Orthorhombic NbVNi2 from first principles

NbVNi2 was built from TaNi (P4/nmm) by replacing Ta by Nb, then replacing 50% of the Nb by V in an ordered pattern.

The geometry is from r2SCAN (our DFT code, 500 eV cutoff) under symmetry constraints. Values from the hybrid HSE06 (our DFT code) and PBEsol (our DFT code) follow a separate relaxation.

Computing times, on virtual CPUs of a shared AMD EPYC server
Method | k-points | One run
r2SCAN (our DFT code) | 8×8×8 | 80 s on 1 CPU
r2SCAN (VASP) | 8×8×8 | not given
PBEsol (our DFT code) | 8×8×8 | 45 s on 1 CPU
MS-PBEl (VASP) | 8×8×8 | not given
r2SCAN+rVV10 (our DFT code) | 8×8×8 | 67 s on 2 CPUs
HSE06 (our DFT code) | 7×7×7 | 53 s on 6 CPUs
HSE03 (our DFT code) | 7×7×7 | 55 s on 6 CPUs
One run is the wall time to compute the 8-atom cell from scratch, at fixed geometry with those k-points, plus any analysis of its bands, orbitals and charges, which differs between methods.

The properties listed below are for a state with no moment on Ni. HSE06 tends to make a metal's bands too wide and its moments too large, so a GGA is often nearer to measurement. The density of states is a broadened average over interpolated bands, and can be 20% or more from the value at the Fermi level itself.

The crystal is orthorhombic (Imma). Its primitive cell in POSCAR format:
NbVNi2
1.0
-3.055 3.055 0
-3.0676 -3.0676 0
3.0613 0.0063 5.6033
Ni V Nb
4 2 2
Direct
0.0568 0.0568 0.6136
0.5631 0.5631 0.6262
0.4369 0.9369 0.3738
0.9432 0.4432 0.3864
0.8249 0.8249 0.1499
0.1751 0.6751 0.8501
0.3283 0.3283 0.1567
0.6717 0.1717 0.8433

At 0 K, r2SCAN finds a vibration that is very soft or unstable, though r2SCAN in the program VASP finds no imaginary vibration at the zone centre. Its r2SCAN energy of mixing from NbNi and VNi in the P4/nmm structure is +38 meV/atom.

Formation energy (eV/atom): r2SCAN gives −0.112, HSE06 gives −0.087, PBEsol gives −0.132
Volume per atom (Å³): r2SCAN gives 13.13, HSE06 gives 13.00, PBEsol gives 12.92
Bulk modulus (GPa): PBEsol gives 213
Density of states within 0.4 eV of E_F (states/eV per atom): r2SCAN gives 0.79, HSE06 gives 0.53, PBEsol gives 0.87
Shear modulus (GPa): PBEsol gives 54

It has no band gap in r2SCAN, and the states at the Fermi level are mainly V d and Ni d. It has none in HSE06 or HSE03 either. The hybrid HSE03 in our DFT code disagrees on the shear modulus, giving 70 GPa.